Relaxed structures: NbCo2Si

In NbCo2Si, every Co atom was replaced by Fe or Ni. Each began in the structure of NbCo2Si, and the atoms and the lattice relaxed within its symmetry.

NbCo2Si (Fm-3m), spin-polarized, unstable to distortion according to a learned potential, relaxed in vdW-DF2 (VASP):
{"group": "Fm-3m", "cell": {"a": 5.983}, "sites": [["Co", "8c", 0.25, 0.25, 0.25], ["Nb", "4a", 0, 0, 0], ["Si", "4b", 0, 0, 0.5]]}

NbCo2Si (Fm-3m), spin-polarized, unstable to distortion according to a learned potential, relaxed in rSCAN (GPAW):
{"group": "Fm-3m", "cell": {"a": 5.858}, "sites": [["Co", "8c", 0.25, 0.25, 0.25], ["Nb", "4a", 0, 0, 0], ["Si", "4b", 0, 0, 0.5]]}

NbCo2Si (Fm-3m), spin-polarized, unstable to distortion according to a learned potential, relaxed in HSE06 (VASP):
{"group": "Fm-3m", "cell": {"a": 5.859}, "sites": [["Co", "8c", 0.25, 0.25, 0.25], ["Nb", "4a", 0, 0, 0], ["Si", "4b", 0, 0, 0.5]]}

NbFe2Si (Fm-3m), spin-polarized, relaxed in PBEsol (VASP):
{"group": "Fm-3m", "cell": {"a": 5.776}, "sites": [["Fe", "8c", 0.25, 0.25, 0.25], ["Nb", "4a", 0, 0, 0], ["Si", "4b", 0, 0, 0.5]]}

NbFe2Si (Fm-3m), spin-polarized, relaxed in vdW-DF2 (VASP):
{"group": "Fm-3m", "cell": {"a": 5.949}, "sites": [["Fe", "8c", 0.25, 0.25, 0.25], ["Nb", "4a", 0, 0, 0], ["Si", "4b", 0, 0, 0.5]]}

NbNi2Si (Fm-3m), unstable to distortion according to a learned potential, relaxed in PBEsol (VASP):
{"group": "Fm-3m", "cell": {"a": 5.84}, "sites": [["Nb", "4a", 0, 0, 0], ["Ni", "8c", 0.25, 0.25, 0.25], ["Si", "4b", 0, 0, 0.5]]}

NbNi2Si (Fm-3m), unstable to distortion according to a learned potential, relaxed in LDA (GPAW):
{"group": "Fm-3m", "cell": {"a": 5.792}, "sites": [["Nb", "4a", 0, 0, 0], ["Ni", "8c", 0.25, 0.25, 0.25], ["Si", "4b", 0, 0, 0.5]]}

NbNi2Si (Fm-3m), unstable to distortion according to a learned potential, relaxed in vdW-DF2 (VASP):
{"group": "Fm-3m", "cell": {"a": 6.032}, "sites": [["Nb", "4a", 0, 0, 0], ["Ni", "8c", 0.25, 0.25, 0.25], ["Si", "4b", 0, 0, 0.5]]}

NbNi2Si (Fm-3m), unstable to distortion according to a learned potential, relaxed in rSCAN (GPAW):
{"group": "Fm-3m", "cell": {"a": 5.862}, "sites": [["Nb", "4a", 0, 0, 0], ["Ni", "8c", 0.25, 0.25, 0.25], ["Si", "4b", 0, 0, 0.5]]}

NbNi2Si (Fm-3m), unstable to distortion according to a learned potential, relaxed in HSE06 (VASP):
{"group": "Fm-3m", "cell": {"a": 5.849}, "sites": [["Nb", "4a", 0, 0, 0], ["Ni", "8c", 0.25, 0.25, 0.25], ["Si", "4b", 0, 0, 0.5]]}
